Relaxed structures: PtPd2Ge4

Films of PtPd2Ge4 with (11-20) faces were cut to different thicknesses. Each has the bulk's composition, and bare surfaces. Indices refer to the conventional cell of the ordered crystal (R-3m). The in-plane lattice was held at the bulk's, and all atoms relaxed.

The (11-20) surface of PtPd2Ge4 (R-3m), 3.9 Å film, relaxed in r2SCAN:
14
Lattice="9.3661 0.0131 0 -1.6723 6.6281 0 0 0 14.9676" pbc="T T F"
Ge 7.696 1.495 6.227
Ge -0.002 5.146 6.227
Ge 3.606 2.05 6.342
Ge 4.088 4.591 6.342
Pd 5.866 2.996 7.153
Pd 1.828 3.645 7.153
Pt 0 0 7.32
Pt -0.836 3.314 7.648
Pd 2.664 0.331 7.814
Pd 5.03 6.31 7.814
Ge 4.924 1.277 8.626
Ge 2.769 5.364 8.626
Ge 0.834 1.832 8.74
Ge 6.86 4.81 8.74

The (11-20) surface of PtPd2Ge4 (R-3m), 3.9 Å film, relaxed in PBEsol:
14
Lattice="9.2876 0.0001 0 -1.6675 6.6089 0 0 0 14.9676" pbc="T T F"
Ge 7.608 1.467 6.24
Ge 0.012 5.142 6.24
Ge 3.566 2.027 6.34
Ge 4.054 4.582 6.34
Pd 5.811 2.983 7.135
Pd 1.809 3.626 7.135
Pt 0 0 7.317
Pt -0.834 3.304 7.651
Pd 2.643 0.321 7.833
Pd 4.977 6.288 7.833
Ge 4.888 1.277 8.628
Ge 2.732 5.332 8.628
Ge 0.845 1.838 8.728
Ge 6.775 4.771 8.728

The (11-20) surface of PtPd2Ge4 (R-3m), 5.9 Å film, relaxed in r2SCAN:
21
Lattice="9.3661 0.0131 0 -1.6723 6.6281 0 0 0 16.9353" pbc="T T F"
Ge 3.463 2.012 6.371
Ge 4.231 4.629 6.371
Pd 5.885 2.779 6.619
Pd 1.809 3.862 6.619
Ge 7.746 0.991 6.71
Ge -0.052 5.65 6.71
Pt -0.836 3.314 6.811
Pt 0 0 8.468
Pd 2.689 0.553 8.468
Ge 5.051 1.411 8.468
Ge 0.787 2.427 8.468
Ge 6.907 4.214 8.468
Ge 2.643 5.23 8.468
Pd 5.005 6.088 8.468
Pt -0.836 3.314 10.124
Ge 7.746 0.991 10.225
Ge -0.052 5.65 10.225
Pd 5.885 2.779 10.316
Pd 1.809 3.862 10.316
Ge 3.463 2.012 10.565
Ge 4.231 4.629 10.565

The (11-20) surface of PtPd2Ge4 (R-3m), 5.9 Å film, relaxed in PBEsol:
21
Lattice="9.2876 0.0001 0 -1.6675 6.6089 0 0 0 16.9353" pbc="T T F"
Ge 3.41 1.989 6.373
Ge 4.21 4.62 6.373
Pd 5.826 2.75 6.598
Pd 1.794 3.859 6.598
Ge 7.662 0.973 6.72
Ge -0.042 5.636 6.72
Pt -0.834 3.304 6.843
Pt 0 0 8.468
Pd 2.664 0.577 8.468
Ge 5.034 1.396 8.468
Ge 0.826 2.427 8.468
Ge 6.794 4.182 8.468
Ge 2.586 5.213 8.468
Pd 4.956 6.032 8.468
Pt -0.834 3.304 10.092
Ge 7.662 0.973 10.215
Ge -0.042 5.636 10.215
Pd 5.826 2.75 10.338
Pd 1.794 3.859 10.338
Ge 3.41 1.989 10.562
Ge 4.21 4.62 10.562

The (11-20) surface of PtPd2Ge4 (R-3m), 7.9 Å film, relaxed in r2SCAN:
28
Lattice="9.3661 0.0131 0 -1.6723 6.6281 0 0 0 18.9029" pbc="T T F"
Ge 3.463 2.032 6.335
Ge 4.231 4.609 6.335
Pd 5.883 2.775 6.644
Pd 1.811 3.866 6.644
Ge 7.732 0.988 6.665
Ge -0.038 5.653 6.665
Pt -0.836 3.314 6.86
Pt 0 0 8.376
Pd 2.657 0.598 8.428
Ge 5.092 1.356 8.439
Ge 2.602 5.285 8.439
Pd 5.037 6.043 8.428
Ge 0.733 2.463 8.529
Ge 6.961 4.178 8.529
Ge 7.797 0.864 10.374
Ge -0.104 5.777 10.374
Ge 3.438 1.971 10.464
Pd 5.873 2.729 10.475
Pt -0.836 3.314 10.527
Pd 1.821 3.912 10.475
Ge 4.255 4.67 10.464
Pt 0 0 12.043
Ge 0.798 2.339 12.238
Ge 6.896 4.302 12.238
Pd 2.647 0.552 12.259
Pd 5.047 6.089 12.259
Ge 5.067 1.295 12.568
Ge 2.627 5.346 12.568

The (11-20) surface of PtPd2Ge4 (R-3m), 7.9 Å film, relaxed in PBEsol:
28
Lattice="9.2876 0.0001 0 -1.6675 6.6089 0 0 0 18.9029" pbc="T T F"
Ge 3.415 2.007 6.355
Ge 4.205 4.602 6.355
Pd 5.829 2.755 6.62
Pd 1.791 3.854 6.62
Ge 7.651 0.966 6.673
Ge -0.031 5.643 6.673
Pt -0.834 3.304 6.861
Pt 0 0 8.385
Pd 2.635 0.613 8.431
Ge 5.078 1.348 8.442
Ge 2.542 5.261 8.442
Pd 4.985 5.996 8.431
Ge 0.738 2.464 8.536
Ge 6.882 4.145 8.536
Ge 7.715 0.841 10.367
Ge -0.095 5.768 10.367
Ge 3.376 1.957 10.46
Pd 5.819 2.692 10.472
Pt -0.834 3.304 10.518
Pd 1.801 3.917 10.472
Ge 4.244 4.652 10.46
Pt 0 0 12.042
Ge 0.803 2.339 12.23
Ge 6.818 4.27 12.23
Pd 2.625 0.549 12.283
Pd 4.995 6.06 12.283
Ge 5.039 1.297 12.548
Ge 2.581 5.312 12.548
